Cubic YMgLa2 from first principles

YMgLa2 was modelled from CaMgLa2 (Fm-3m) by replacing Ca by Y.

r2SCAN: meta-GGA DFT (our DFT code), gave the structure
HSE06: hybrid DFT (our DFT code), relaxed for itself

Computing times, on virtual CPUs of a shared AMD EPYC server
Method | k-points | One run
r2SCAN (our DFT code) | 8×8×8 | 29 s on 1 CPU
r2SCAN+SOC (our DFT code) | 8×8×8 | 2.5 min on 1 CPU
MS-PBEl (VASP) | 8×8×8 | not given
HSE06 (our DFT code) | 7×7×7 | 34 s on 4 CPUs
One run is the wall time to compute the 4-atom cell from scratch, at fixed geometry with those k-points, plus any analysis of its bands, orbitals and charges, which differs between methods.

The plasma energy is the unscreened one, from the bands' slopes on the Fermi surface, which was sampled on a fine grid of its own, and not on the k-mesh. It is not the plasmon's energy, which is shifted by transitions between bands. Among metals that have been measured, Drude fits to optical data mostly come within 10% of such values for simple and noble metals. They are up to about 40% lower for transition metals and their compounds, and lower still for strongly correlated ones. The product ρλ of resistivity and mean free path follows from the Fermi surface alone, which was sampled on a fine grid of its own, and not on the k-mesh. It assumes one mean free path λ for all electrons, and gives neither ρ nor λ by itself. The smaller it is, the less resistivity a thin film's or wire's surfaces add. As a guide to real films it is rough: among metals that have been measured, fits to resistivity against thickness match it for some, and are larger for most, at times tenfold. HSE06 tends to make a metal's bands too wide and its moments too large, so a GGA is often nearer to measurement.

The crystal is cubic (Fm-3m). Its primitive cell in extended XYZ format, in Å:
4
Lattice="0 4.0545 4.0545 4.0545 0 4.0545 4.0545 4.0545 0" pbc="T T T"
Mg 4.055 4.055 4.055
Y 0 0 0
La 2.027 2.027 2.027
La 6.082 6.082 6.082

Method | Formation energy (eV/atom) | Volume per atom (Å³) | Drude plasma energy (mean over directions), in eV | Resistivity times mean free path, ρλ (mean over directions), in 10⁻¹⁶ Ω m²
r2SCAN | 0.011 | 33.33 | 3.35 | 16.9
HSE06 | −0.012 | 33.68 | n/a | n/a

It has no band gap in r2SCAN, and the states at the Fermi level are mainly La d and Y d. It has none in HSE06 either.

At 0 K, PBEsol in our DFT code finds an imaginary vibration in a supercell of 32 atoms, which may only come from too few k-points, though optB88-vdW in the program VASP finds no imaginary vibration at the zone centre.